Relaxed structures: PdCu4Al4Sn

One point defect at a time was put into PdCu4Al4Sn: Al-on-Cu antisite (next to 4 Al, 3 Cu, 1 Pd and 2 Sn); Sn interstitial. The perfect cell has 30 atoms. Its lattice was held, and the atoms relaxed.

A neutral Al-on-Cu antisite (next to 4 Al, 3 Cu, 1 Pd and 2 Sn) in PdCu4Al4Sn (Cm), 30-atom cell, relaxed in PBEsol (VASP):
30
Lattice="-3.7605 -1.269 5.7738 -7.8255 3.9362 -0.0001 -3.8406 -7.8728 -0.0001" pbc="T T T"
Sn -3.058 -5.342 0.04
Sn -4.433 -1.496 0.002
Al -0.047 -0.016 0.042
Sn -5.669 2.396 0.04
Cu -5.221 -3.954 0.096
Cu -6.55 -0.018 0.096
Cu -7.235 -4.615 1.432
Cu -8.552 -0.712 1.432
Cu -2.024 -0.683 1.355
Cu -9.568 -3.229 1.492
Cu -3.054 -3.199 1.511
Cu -4.368 0.695 1.511
Al -5.029 -3.892 2.717
Al -6.359 0.049 2.717
Al -6.304 -6.533 2.777
Al -11.524 -3.889 2.789
Al -7.634 -2.576 2.795
Al -8.974 1.377 2.777
Al -3.819 -1.289 3.021
Al -8.99 -5.235 3.137
Al -10.324 -1.282 3.137
Cu -6.881 -4.497 4.239
Cu -8.199 -0.592 4.239
Pd -11.037 -5.887 4.334
Cu -13.432 -4.533 4.31
Pd -12.347 -2.004 4.334
Pd -5.79 -1.954 4.368
Al -9.899 -7.637 5.725
Al -12.502 0.078 5.725
Al -11.1 -3.746 5.754

A neutral Sn interstitial in PdCu4Al4Sn (Cm), 30-atom cell, relaxed in PBEsol (VASP):
31
Lattice="-3.7605 -1.269 5.7738 -7.8255 3.9362 -0.0001 -3.8406 -7.8728 -0.0001" pbc="T T T"
Cu -6.488 -0.181 0.006
Sn -2.919 -5.585 0.088
Cu -5.155 -4.183 0.103
Sn -5.67 2.236 0.097
Cu -7.843 3.803 0.135
Al -2.55 1.173 0.194
Cu -8.562 -0.9 1.316
Cu -1.994 -0.915 1.348
Cu -9.503 -3.392 1.447
Cu -2.966 -3.445 1.37
Cu -7.22 -4.776 1.454
Cu -4.414 0.467 1.657
Al -6.55 -0.24 2.465
Al -5.016 -4.206 2.627
Al -11.55 -4.046 2.669
Al -7.575 -2.723 2.749
Al -8.812 1.184 2.692
Al -6.273 -6.727 2.837
Al -10.255 -1.511 3.123
Al -9.036 -4.95 3.206
Sn -3.559 -1.854 3.227
Al -8.573 -7.369 4.094
Cu -8.226 -0.733 4.222
Pd -10.882 -6.148 4.296
Cu -6.795 -4.64 4.271
Pd -12.294 -2.152 4.313
Cu -13.153 -4.715 4.412
Pd -5.873 -2.025 4.364
Al -11.015 -3.936 5.704
Al -12.397 0.021 5.669
Sn -8.158 -2.93 5.757
